Relaxed structures: C

Sheets with different numbers of (001) layers were taken from layered C, stacked as in the bulk. Each sheet stands free in vacuum, and its atoms and in-plane lattice relaxed.

C (Fmmm), relaxed in LDA (Quantum ESPRESSO):
{"group": "Fmmm", "cell": {"a": 2.445, "b": 4.231, "c": 6.633}, "sites": [["C", "8h", 0, 0.1667, 0]]}

A sheet of C (Fmmm), 2 layers, relaxed in r2SCAN+rVV10 (VASP):
4
Lattice="2.4572 -0.0003 0 -1.2277 2.1285 0 0 0 16.3393" pbc="T T F"
C 2.15 0.177 6.479
C 0.922 0.887 6.479
C 0.308 1.241 9.86
C -0.921 1.951 9.86

A sheet of C (Fmmm), 2 layers, relaxed in LDA (Quantum ESPRESSO):
4
Lattice="2.4433 -0.0003 0 -1.2207 2.1165 0 0 0 16.3393" pbc="T T F"
C 2.138 0.176 6.501
C 0.917 0.882 6.501
C 0.306 1.234 9.838
C -0.915 1.94 9.838
